Relaxed structures: NbCo2Al

The amount of Cd in NbCo2Al was varied, by putting it in place of one Co atom in cells of 32, 16 and 8 atoms. In each cell the atoms and the lattice relaxed.

Cd substituting for Co in NbCo2Al (Fm-3m), 6.25% Cd, spin-polarized, relaxed in PBEsol (VASP):
{"group": "F-43m", "cell": {"a": 11.877}, "sites": [["Al", "16e", 0.1232, 0.1232, 0.3768], ["Al", "16e", 0.1291, 0.1291, 0.8709], ["Cd", "4a", 0, 0, 0], ["Co", "4b", 0, 0, 0.5], ["Co", "4c", 0.25, 0.25, 0.25], ["Co", "4d", 0.25, 0.25, 0.75], ["Co", "24f", 0, 0, 0.2499], ["Co", "24g", 0.0015, 0.25, 0.75], ["Nb", "16e", 0.1243, 0.1243, 0.6243], ["Nb", "16e", 0.1306, 0.1306, 0.1306]]}

Cd substituting for Co in NbCo2Al (Fm-3m), 6.25% Cd, spin-polarized, relaxed in GAM (VASP):
{"group": "F-43m", "cell": {"a": 12.017}, "sites": [["Al", "16e", 0.1236, 0.1236, 0.3764], ["Al", "16e", 0.1291, 0.1291, 0.8709], ["Cd", "4a", 0, 0, 0], ["Co", "4b", 0, 0, 0.5], ["Co", "4c", 0.25, 0.25, 0.25], ["Co", "4d", 0.25, 0.25, 0.75], ["Co", "24f", 0, 0, 0.2498], ["Co", "24g", 0.0015, 0.25, 0.75], ["Nb", "16e", 0.1244, 0.1244, 0.6244], ["Nb", "16e", 0.1305, 0.1305, 0.1305]]}

Cd substituting for Co in NbCo2Al (Fm-3m), 6.25% Cd, spin-polarized, relaxed in r2SCAN (VASP):
{"group": "F-43m", "cell": {"a": 11.967}, "sites": [["Al", "16e", 0.1233, 0.1233, 0.3767], ["Al", "16e", 0.1293, 0.1293, 0.8707], ["Cd", "4a", 0, 0, 0], ["Co", "4b", 0, 0, 0.5], ["Co", "4c", 0.25, 0.25, 0.25], ["Co", "4d", 0.25, 0.25, 0.75], ["Co", "24f", 0, 0, 0.2498], ["Co", "24g", 0.0012, 0.25, 0.75], ["Nb", "16e", 0.1243, 0.1243, 0.6243], ["Nb", "16e", 0.1305, 0.1305, 0.1305]]}

Cd substituting for Co in NbCo2Al (Fm-3m), 12.5% Cd, spin-polarized, relaxed in PBEsol (VASP):
{"group": "P-43m", "cell": {"a": 5.985}, "sites": [["Al", "4e", 0.2551, 0.2551, 0.2551], ["Cd", "1a", 0, 0, 0], ["Co", "1b", 0.5, 0.5, 0.5], ["Co", "3c", 0, 0.5, 0.5], ["Co", "3d", 0, 0, 0.5], ["Nb", "4e", 0.2608, 0.2608, 0.7392]]}

Cd substituting for Co in NbCo2Al (Fm-3m), 12.5% Cd, spin-polarized, relaxed in GAM (VASP):
{"group": "P-43m", "cell": {"a": 6.064}, "sites": [["Al", "4e", 0.2561, 0.2561, 0.2561], ["Cd", "1a", 0, 0, 0], ["Co", "1b", 0.5, 0.5, 0.5], ["Co", "3c", 0, 0.5, 0.5], ["Co", "3d", 0, 0, 0.5], ["Nb", "4e", 0.2594, 0.2594, 0.7406]]}

Cd substituting for Co in NbCo2Al (Fm-3m), 12.5% Cd, spin-polarized, relaxed in r2SCAN (VASP):
{"group": "P-43m", "cell": {"a": 6.034}, "sites": [["Al", "4e", 0.2555, 0.2555, 0.2555], ["Cd", "1a", 0, 0, 0], ["Co", "1b", 0.5, 0.5, 0.5], ["Co", "3c", 0, 0.5, 0.5], ["Co", "3d", 0, 0, 0.5], ["Nb", "4e", 0.2592, 0.2592, 0.7408]]}

Cd substituting for Co in NbCo2Al (Fm-3m), 25% Cd, spin-polarized, relaxed in PBEsol (VASP):
8
Lattice="-2.8913 0 2.8913 -2.8913 0 -2.8913 0 -6.7154 0" pbc="T T T"
Cd -1.446 -5.037 -1.446
Co -1.446 -1.679 -1.446
Nb -2.891 -3.187 0
Al 0 -3.213 0
Nb 0 -0.17 0
Al -2.891 -0.145 0
Co -1.446 -5.037 1.446
Co -1.446 -1.679 1.446

Cd substituting for Co in NbCo2Al (Fm-3m), 25% Cd, spin-polarized, relaxed in GAM (VASP) (doubtful):
8
Lattice="-3.0254 0 3.0254 -3.0254 0 -3.0254 0 -6.4139 0" pbc="T T T"
Cd -1.513 -4.81 -1.513
Co -1.513 -1.603 -1.513
Nb -3.025 -3.06 0
Al 0 -3.087 0
Al -3.025 -0.12 0
Nb 0 -0.147 0
Co -1.513 -4.81 1.513
Co -1.513 -1.603 1.513

Cd substituting for Co in NbCo2Al (Fm-3m), 25% Cd, spin-polarized, relaxed in r2SCAN (VASP) (doubtful):
8
Lattice="-3.0096 0 3.0096 -3.0096 0 -3.0096 0 -6.3688 0" pbc="T T T"
Cd -1.505 -4.777 -1.505
Co -1.505 -1.592 -1.505
Al 0 -3.076 0
Nb -3.01 -3.036 0
Al -3.01 -0.108 0
Nb 0 -0.148 0
Co -1.505 -4.777 1.505
Co -1.505 -1.592 1.505
